Relaxed structures: Cd2STe

In Cd2STe, every Cd atom was replaced by Zn, Ge or Pb. Each began in the structure of Cd2STe, and the atoms and the lattice relaxed within its symmetry.

Cd2STe (I-42d), relaxed in r2SCAN (VASP):
{"group": "I-42d", "cell": {"a": 6.224, "c": 12.405}, "sites": [["Cd", "8d", 0.2139, 0.75, 0.625], ["S", "4b", 0, 0, 0.5], ["Te", "4a", 0, 0, 0]]}

Ge2STe (I-42d), unstable to distortion according to a learned potential, relaxed in r2SCAN (VASP):
{"group": "I-42d", "cell": {"a": 7.132, "c": 8.103}, "sites": [["Ge", "8d", 0.215, 0.75, 0.625], ["S", "4b", 0, 0, 0.5], ["Te", "4a", 0, 0, 0]]}

Ge2STe (I-42d), unstable to distortion according to a learned potential, relaxed in PBEsol (GPAW):
{"group": "I-42d", "cell": {"a": 7.108, "c": 7.536}, "sites": [["Ge", "8d", 0.2144, 0.75, 0.625], ["S", "4b", 0, 0, 0.5], ["Te", "4a", 0, 0, 0]]}

Pb2STe (I-42d), unstable to distortion according to a learned potential, relaxed in r2SCAN (VASP):
{"group": "I-42d", "cell": {"a": 6.908, "c": 13.906}, "sites": [["Pb", "8d", 0.2119, 0.75, 0.625], ["S", "4b", 0, 0, 0.5], ["Te", "4a", 0, 0, 0]]}

Pb2STe (I-42d), unstable to distortion according to a learned potential, relaxed in PBEsol (GPAW):
{"group": "I-42d", "cell": {"a": 6.832, "c": 13.734}, "sites": [["Pb", "8d", 0.2126, 0.75, 0.625], ["S", "4b", 0, 0, 0.5], ["Te", "4a", 0, 0, 0]]}
